Computed properties of CaYPd4Si2P2 (Pmn21)

This crystal was derived from CaPd2SiP (I4mm) by making a 2 + 2 superlattice of Ca and Y (100) planes.

Method
We optimised the atoms and lattice with plane-wave r2SCAN in VASP, keeping the symmetry. For comparison we relaxed it with PBEsol (VASP) and the machine-learned potential SevenNet-l3i5.

Computing times, on virtual CPUs of a shared Intel Xeon server
Method | k-points | One run
r2SCAN (VASP) | 7×4×3 | 4.5 min on 8 CPUs
PBEsol (VASP) | 7×4×3 | 2.9 min on 4 CPUs
SevenNet-l3i5 | n/a | 1.2 s on 1 CPU
One run is the wall time to compute the 20-atom cell from scratch, at fixed geometry with those k-points, plus any analysis of its bands, orbitals and charges, which differs between methods.

The formation energy's elemental references include orthorhombic P. The density of states is a broadened average over interpolated bands, and can be 20% or more from the value at the Fermi level itself.

Properties
Formation energy (eV/atom): r2SCAN gives −0.983, PBEsol gives −0.991, SevenNet-l3i5 gives −0.924
Volume per atom (Å³): r2SCAN gives 16.83, PBEsol gives 16.43, SevenNet-l3i5 gives 17.13
Bulk modulus (GPa): SevenNet-l3i5 gives 125
Density of states within 0.4 eV of E_F (states/eV per atom): r2SCAN gives 0.39, PBEsol gives 0.41

It has no band gap in r2SCAN.

Stability
At 0 K, SevenNet-l3i5 finds no imaginary vibration in a supercell of 40 atoms.

Structure
{"space_group": "Pmn21 (No. 31)", "abc_angstrom": [4.112, 8.235, 9.938], "angles": [90, 90, 90], "sites": [["Si", "2a", 0, 0.6229, 0.6181], ["Si", "2a", 0, 0.1272, 0.6189], ["P", "2a", 0, 0.6205, 0.3932], ["P", "2a", 0, 0.1297, 0.3941], ["Y", "2a", 0, 0.625, 0.9998], ["Ca", "2a", 0, 0.1248, 0.9987], ["Pd", "2a", 0, 0.3741, 0.2485], ["Pd", "2a", 0, 0.876, 0.2503], ["Pd", "2a", 0, 0.3751, 0.7502], ["Pd", "2a", 0, 0.875, 0.7481]]}